Ni3Pb4 (C2/m)

Ni3Pb4 was modelled from Ni3Sn4 (C2/m) by replacing Sn by Pb.

r2SCAN: meta-GGA DFT (VASP), gave the structure
PBEsol: plane-wave DFT (VASP), relaxed for itself
MACE-MPA-0: machine-learned potential, relaxed for itself

Computing times, on virtual CPUs of a shared Intel Xeon server
Method | k-points | One run
r2SCAN (VASP) | 9×9×7 | not given
r2SCAN (GPAW) | 9×9×7 | 25 min on 8 CPUs
PBEsol (VASP) | 9×9×7 | not given
MACE-MPA-0 | n/a | under 1 s on 1 CPU
PBEsol+DMFT (w2dynamics) | 8×6×8 | not given
One run is the wall time to compute the 7-atom cell from scratch, at fixed geometry with those k-points, plus any analysis of its bands, orbitals and charges, which differs between methods. DMFT's k-points and times are for primitive cells, which can have fewer atoms, and one run covers its bands and all the iterations of its loop.

The properties listed below are for a state with no moment on Ni. The density of states is a broadened average over interpolated bands, and can be 20% or more from the value at the Fermi level itself.

Property | r2SCAN | PBEsol | MACE-MPA-0
Formation energy (eV/atom) | 0.078 | 0.060 | 0.096
Volume per atom (Å³) | 20.02 | 19.55 | 20.77
Bulk modulus (GPa) | n/a | n/a | 70
Density of states at E_F (states/eV per atom) | 0.54 | 0.55 | n/a

It has no band gap in r2SCAN, and the states at the Fermi level are mainly Ni d. Dynamical mean-field theory (PBEsol+DMFT in w2dynamics; U = 8.5 eV and J = 0.93 eV on Ni d) describes the paramagnet at 600 K. Such results depend on U and J. The paramagnet is a Fermi liquid. It has a mass enhancement of 1.3 and no large unscreened d moment.

At 0 K, MACE-MPA-0 finds no imaginary vibration in a supercell of 56 atoms. In r2SCAN it is unstable against its elements.

data_Ni3Pb4
_symmetry_space_group_name_H-M 'C2/m'
_symmetry_Int_Tables_number 12
_cell_length_a 12.734
_cell_length_b 4.169
_cell_length_c 5.46
_cell_angle_alpha 90
_cell_angle_beta 104.81
_cell_angle_gamma 90
loop_
_atom_site_label
_atom_site_fract_x
_atom_site_fract_y
_atom_site_fract_z
Ni1 0 0 0
Ni2 0.2205 0 0.341
Pb1 0.1683 0 0.8121
Pb2 0.5769 0 0.308